Orthorhombic In4TeSeS2 from first principles

The starting structure is that of InTe (I4/mcm), with 1/2 of the Te replaced by S and 1/4 of the Te replaced by Se in one ordered arrangement.

We optimised the atoms and lattice with plane-wave PBEsol in VASP, keeping the symmetry. For comparison we relaxed it with the machine-learned potential SevenNet-0.

Computing times, on virtual CPUs of a shared server
Method | k-points | One run
PBEsol (VASP) | 7×7×7 | 4.2 min on 2 CPUs
SevenNet-0 | n/a | under 1 s on 1 CPU
One run is the wall time to compute the 8-atom cell from scratch, at fixed geometry with those k-points, plus any analysis of its bands, orbitals and charges, which differs between methods.

A machine-learned potential finds that this structure, once disturbed, distorts and gains at least 11 meV per atom. The formation energy's elemental references include the S8 molecule.

data_In4TeSeS2
_symmetry_space_group_name_H-M 'Fmm2'
_symmetry_Int_Tables_number 42
_cell_length_a 6.744
_cell_length_b 11.346
_cell_length_c 11.196
_cell_angle_alpha 90
_cell_angle_beta 90
_cell_angle_gamma 90
loop_
_atom_site_label
_atom_site_fract_x
_atom_site_fract_y
_atom_site_fract_z
S1 0 0.3316 0.4979
Se1 0 0 0.3213
In1 0.25 0.25 0.2518
In2 0.2603 0 0.495
Te1 0 0 0.6892

Method | Formation energy (eV/atom) | Volume per atom (Å³)
PBEsol | −0.361 | 26.77
SevenNet-0 | −0.410 | 29.90

It has no band gap in PBEsol.

At 0 K, SevenNet-0 finds it unstable, with imaginary vibration at the zone centre (down to 27i cm⁻¹).